Y2CrSbO7 (Imma)

The starting structure is Materials Project mp-1216201.

VASP relaxed the atoms and the lattice in PBE+U, with PBE PAW potentials (O, Cr_pv, Y_sv, Sb), a 520 eV cutoff, Gaussian smearing of 0.05 eV, U = 3.7 eV on Cr d and 4×4×4 k-points along the computed cell's own vectors. r2SCAN was run once at that geometry, with no U, from the same starting spins. Its potential for Cr has the 3p shell in the core. The spins are collinear and spin–orbit coupling is left out, so no moment has an orbital part. An atom's moment is the part within a sphere round it, so the atoms' moments needn't add up to the cell's. In a test, such moments on V to Ni lay typically 0.2 to 0.4 μB from measured ordered moments. In a test, a search of spin orders like the one below ended with antiparallel spins for three in four known antiferromagnets, and with parallel ones for seven in eight ferromagnets.

Computing times, on virtual CPUs of a shared server
Method | k-points | Work | Runs | Total CPU time
PBE+U (VASP) | 4×4×4 | 1 cell of 22 atoms, relaxed | 3 | 69 min
r2SCAN (VASP) | 4×4×4 | 1 cell of 22 atoms, fixed geometry | 1 | 49 min
A total includes any relaxation, mostly from another method's geometry, and further runs for band edges, spin states, other properties or references, whose cells and meshes can differ.

The PBE+U formation energy is against the pure elements, each relaxed by the same method but with no U on Cr. It includes the fitted corrections of Wang et al. (2021) that the Materials Project uses: −0.687 eV for each O and −1.999 eV for each Cr. In a test on known compounds, such values lay typically 0.05 eV per atom from measured enthalpies, and over 0.18 in one case of ten. It doesn't show whether the crystal is stable against other compounds.

Net spin moment of the 22-atom cell: PBE+U gives 6.00 μB, r2SCAN gives 6.01 μB
Formation energy: PBE+U gives −3.053 eV/atom
Volume: PBE+U gives 12.40 Å³ per atom

In PBE+U the state given has parallel spins, and a gap at the computed k-points. Its spins started with sizes of 4 μB on Cr. The crystal was first relaxed from a start with parallel spins, and one other pattern of signs was then tried at that geometry. The first state is the one given. The other had antiparallel spins that cancel, and lay 8 meV per atom of Cr above it. So small a difference leaves the true order open. The relaxation kept the symmetry of the atoms and their starting spins. Any distortions of under 0.02 Å were then averaged out.

The crystal is orthorhombic, Imma (No. 74), with a = 7.250 Å, b = 7.333 Å, c = 10.260 Å. These and the sites are of the conventional cell, and the computed one has 22 atoms.

Element | Site | Position | Spin moment in PBE+U (μB) | Spin moment in r2SCAN (μB)
O | 4e | 0, 3/4, 0.1279 | 0.00 | 0.00
O | 4e | 0, 1/4, 0.1592 | −0.02 | 0.00
O | 4e | 0, 1/4, 0.5814 | 0.00 | 0.00
O | 16j | 0.2947, 0.0369, 0.1262 | −0.01 | −0.01
Cr | 4c | 1/4, 1/4, 1/4 | 2.96 | 2.90
Y | 4d | 1/4, 1/4, 3/4 | 0.01 | 0.01
Y | 4a | 0, 0, 0 | 0.01 | 0.02
Sb | 4b | 0, 0, 1/2 | 0.01 | 0.01

The measured saturation moment per atom is 0.2355 μB (Shen et al., 2017; on samples of about this composition whose sites are disordered; it includes the orbital moment), while PBE+U gives 0.27 μB.